Crystal record: Na2NiO2 (P-3m1)

Na2NiO2 was derived from Na2CuO2 (P-3m1; itself made from Li2MnO2 by substitution) by replacing Cu by Ni.

Method
Quantum ESPRESSO relaxed the cell in PBEsol, with GBRV 1.5 ultrasoft PBEsol pseudopotentials, cutoffs of 45 Ry for the orbitals and 360 Ry for the density, and Gaussian smearing of 0.1 eV.

Computing times, on virtual CPUs of a shared server
Method | k-points | One run
PBEsol (Quantum ESPRESSO) | 13×13×7 | 1.7 min on 6 CPUs
r2SCAN (VASP) | 13×13×7 | not given
One run is the wall time to compute the 5-atom cell from scratch, at fixed geometry with those k-points, plus any analysis of its bands, orbitals and charges, which differs between methods.

The cell's proportions changed by 71% as it relaxed. Bulk Na2NiO2 was computed with parallel spins. At its relaxed geometry under PBEsol, one antiparallel start ends about 30 meV per magnetic atom higher, and no other order was tried.

Properties
Property | PBEsol
Formation energy (eV/atom) | −0.901
Spin moment per atom (μB) | 0.26
Volume per atom (Å³) | 13.59

It has no band gap in PBEsol. Local-orbital LDA in the program CP2K has no result, as it failed a test of convergence. The machine-learned potential SevenNet-0 has no result, as it relaxes the crystal to another structure.

Structure
data_Na2NiO2
_symmetry_space_group_name_H-M 'P-3m1'
_symmetry_Int_Tables_number 164
_cell_length_a 3.067
_cell_length_b 3.067
_cell_length_c 8.34
_cell_angle_alpha 90
_cell_angle_beta 90
_cell_angle_gamma 120
loop_
_atom_site_label
_atom_site_fract_x
_atom_site_fract_y
_atom_site_fract_z
O1 0.3333 0.6667 0.1179
Na1 0.6667 0.3333 0.2865
Ni1 0 0 0

Na has 3 O at 2.26 Å; Ni has 6 O at 2.03 Å.